Relaxed structures: TlAlPAs

Superlattices of TlAlPAs and TlAlPSb were built with (010) interfaces. Each has n planes of As and then n of Sb, and n was varied. Indices refer to the conventional cell of the ordered crystal (Pmm2). On the tetragonal axes of the simpler crystal in which P and As aren't told apart, (010) is of the type {100}. Each stands free: its atoms and lattice relaxed, so the two kinds of layer share one in-plane lattice. The two pure crystals are given unstrained, in the same structure.

TlAlPAs (Pmm2), relaxed in MS1 (VASP):
{"group": "Pmm2", "cell": {"a": 4.126, "b": 4.148, "c": 11.769}, "sites": [["Al", "1b", 0, 0.5, 0.8776], ["Al", "1c", 0.5, 0, 0.114], ["As", "1a", 0, 0, 0.9955], ["As", "1d", 0.5, 0.5, 0.2293], ["P", "1a", 0, 0, 0.504], ["P", "1d", 0.5, 0.5, 0.7713], ["Tl", "1b", 0, 0.5, 0.3715], ["Tl", "1c", 0.5, 0, 0.6368]]}

Tl2Al2P2SbAs (Pmm2), 1 + 1 superlattice, relaxed in PBEsol (VASP):
{"group": "Pmm2", "cell": {"a": 4.199, "b": 4.225, "c": 11.957}, "sites": [["Al", "1b", 0, 0.5, 0.8626], ["Al", "1c", 0.5, 0, 0.1287], ["As", "1d", 0.5, 0.5, 0.239], ["P", "1a", 0, 0, 0.5042], ["P", "1d", 0.5, 0.5, 0.7606], ["Sb", "1a", 0, 0, 0.995], ["Tl", "1b", 0, 0.5, 0.3781], ["Tl", "1c", 0.5, 0, 0.6318]]}

Tl2Al2P2SbAs (Pmm2), 1 + 1 superlattice, relaxed in MS1 (VASP):
{"group": "Pmm2", "cell": {"a": 4.218, "b": 4.242, "c": 12.018}, "sites": [["Al", "1b", 0, 0.5, 0.8631], ["Al", "1c", 0.5, 0, 0.1288], ["As", "1d", 0.5, 0.5, 0.2396], ["P", "1a", 0, 0, 0.5039], ["P", "1d", 0.5, 0.5, 0.761], ["Sb", "1a", 0, 0, 0.9957], ["Tl", "1b", 0, 0.5, 0.3766], ["Tl", "1c", 0.5, 0, 0.6314]]}

Tl2Al2P2SbAs (Pm), 2 + 2 superlattice, relaxed in PBEsol (VASP):
{"group": "Pm", "cell": {"a": 8.465, "b": 4.187, "c": 11.936, "beta": 90.04}, "sites": [["Al", "1a", 0.2614, 0, 0.1336], ["Al", "1a", 0.7361, 0, 0.1307], ["Al", "1b", 0.0138, 0.5, 0.8781], ["Al", "1b", 0.4881, 0.5, 0.8937], ["As", "1a", 0.4957, 0, 0.0098], ["As", "1b", 0.2563, 0.5, 0.7659], ["P", "1a", 0.0049, 0, 0.4907], ["P", "1a", 0.4962, 0, 0.4921], ["P", "1b", 0.2541, 0.5, 0.2341], ["P", "1b", 0.7447, 0.5, 0.2343], ["Sb", "1a", 0.0015, 0, 0.0108], ["Sb", "1b", 0.746, 0.5, 0.7656], ["Tl", "1a", 0.2519, 0, 0.6245], ["Tl", "1a", 0.7502, 0, 0.6102], ["Tl", "1b", 0.0013, 0.5, 0.3603], ["Tl", "1b", 0.4978, 0.5, 0.3656]]}

Tl2Al2P2SbAs (Pm), 2 + 2 superlattice, relaxed in MS1 (VASP):
{"group": "Pm", "cell": {"a": 8.505, "b": 4.198, "c": 12.021, "beta": 90.03}, "sites": [["Al", "1a", 0.2611, 0, 0.1333], ["Al", "1a", 0.7365, 0, 0.1302], ["Al", "1b", 0.013, 0.5, 0.8774], ["Al", "1b", 0.4888, 0.5, 0.893], ["As", "1a", 0.4956, 0, 0.0096], ["As", "1b", 0.2559, 0.5, 0.7662], ["P", "1a", 0.0049, 0, 0.4914], ["P", "1a", 0.4963, 0, 0.4927], ["P", "1b", 0.2544, 0.5, 0.2343], ["P", "1b", 0.7442, 0.5, 0.2341], ["Sb", "1a", 0.0018, 0, 0.0098], ["Sb", "1b", 0.7461, 0.5, 0.764], ["Tl", "1a", 0.2522, 0, 0.6261], ["Tl", "1a", 0.7502, 0, 0.6111], ["Tl", "1b", 0.001, 0.5, 0.3607], ["Tl", "1b", 0.4979, 0.5, 0.3661]]}

TlAlPSb (Pmm2), relaxed in PBEsol (VASP):
{"group": "Pmm2", "cell": {"a": 4.266, "b": 4.326, "c": 12.161}, "sites": [["Al", "1b", 0, 0.5, 0.858], ["Al", "1c", 0.5, 0, 0.1149], ["P", "1a", 0, 0, 0.5128], ["P", "1d", 0.5, 0.5, 0.76], ["Sb", "1a", 0, 0, 0.9851], ["Sb", "1d", 0.5, 0.5, 0.2405], ["Tl", "1b", 0, 0.5, 0.3922], ["Tl", "1c", 0.5, 0, 0.6365]]}

TlAlPSb (Pmm2), relaxed in MS1 (VASP):
{"group": "Pmm2", "cell": {"a": 4.278, "b": 4.35, "c": 12.249}, "sites": [["Al", "1b", 0, 0.5, 0.8588], ["Al", "1c", 0.5, 0, 0.1156], ["P", "1a", 0, 0, 0.5119], ["P", "1d", 0.5, 0.5, 0.7601], ["Sb", "1a", 0, 0, 0.986], ["Sb", "1d", 0.5, 0.5, 0.2413], ["Tl", "1b", 0, 0.5, 0.3904], ["Tl", "1c", 0.5, 0, 0.636]]}
